Sr2LaMn3O9 (C2/m)

The starting structure is that of Sr2PrFe3O9 (C2/m), with Fe replaced by Mn, and Pr replaced by La.

VASP relaxed the atoms and the lattice in PBE+U, with PBE PAW potentials (O, Mn_pv, Sr_sv, La), a 520 eV cutoff, Gaussian smearing of 0.05 eV, U = 3.9 eV on Mn d and 5×5×2 k-points along the computed cell's own vectors. r2SCAN was run once at that geometry, with no U, from the same starting spins. The spins are collinear and spin–orbit coupling is left out, so no moment has an orbital part. An atom's moment is the part within a sphere round it, so the atoms' moments needn't add up to the cell's. In a test, such moments on V to Ni lay typically 0.2 to 0.4 μB from measured ordered moments. In a test, a search of spin orders like the one below ended with antiparallel spins for three in four known antiferromagnets, and with parallel ones for seven in eight ferromagnets.

Computing times, on virtual CPUs of a shared server
Method | k-points | Work | Runs | Total CPU time
PBE+U (VASP) | 5×5×2 | 1 cell of 30 atoms, relaxed | 5 | 7.3 h
r2SCAN (VASP) | 5×5×2 | 1 cell of 30 atoms, fixed geometry | 1 | 2.2 h
A total includes any relaxation, mostly from another method's geometry, and further runs for band edges, spin states, other properties or references, whose cells and meshes can differ.

In a metal, r2SCAN tends to overstate moments. The PBE+U formation energy is against the pure elements, each relaxed by the same method but with no U on Mn. It includes the fitted corrections of Wang et al. (2021) that the Materials Project uses: −0.687 eV for each O and −1.668 eV for each Mn. In a test on known compounds, such values lay typically 0.05 eV per atom from measured enthalpies, and over 0.18 in one case of ten. It doesn't show whether the crystal is stable against other compounds.

Net spin moment of the 30-atom cell: PBE+U gives 20.00 μB, r2SCAN gives 20.00 μB
Formation energy: PBE+U gives −2.675 eV/atom
Volume: PBE+U gives 11.83 Å³ per atom

In PBE+U the state given has parallel spins, and no gap or one of under 0.1 eV. Its spins started with sizes of 5 μB on Mn. The crystal was first relaxed from a start with parallel spins, and two other patterns of signs were then tried at that geometry. The first state is the one given. The nearest other had antiparallel spins that cancel, and lay 66 meV per atom of Mn above it. An order that wasn't tried may lie lower. The relaxation kept the symmetry of the atoms and their starting spins. Any distortions of under 0.02 Å were then averaged out.

The crystal is monoclinic, C2/m (No. 12), with a = 9.537 Å, b = 5.501 Å, c = 13.536 Å, β = 90.7°. These and the sites are of the conventional cell, and the computed one has 30 atoms.

Element | Site | Position | Spin moment in PBE+U (μB) | Spin moment in r2SCAN (μB)
O | 8j | 0.4358, 0.2447, 0.0960 | −0.07 | 0.00
O | 8j | 0.1001, 0.2530, 0.4225 | −0.06 | 0.01
O | 8j | 0.2314, 0.2531, 0.2417 | −0.07 | 0.00
O | 4i | 0.6825, 0, 0.0683 | −0.07 | 0.02
O | 4i | 0.0150, 0, 0.7341 | −0.07 | 0.00
O | 4i | 0.3538, 0, 0.3963 | −0.07 | 0.00
Mn | 4i | 0.8337, 0, 0.1658 | 3.44 | 3.19
Mn | 2d | 0, 1/2, 1/2 | 3.50 | 3.24
Mn | 2b | 0, 1/2, 0 | 3.49 | 3.23
Mn | 4i | 0.1672, 0, 0.3343 | 3.44 | 3.19
Sr | 4i | 0.1676, 0, 0.0836 | 0.01 | 0.00
Sr | 4i | 0.1651, 0, 0.5817 | 0.01 | 0.00
La | 4i | 0.5054, 0, 0.2499 | 0.02 | 0.02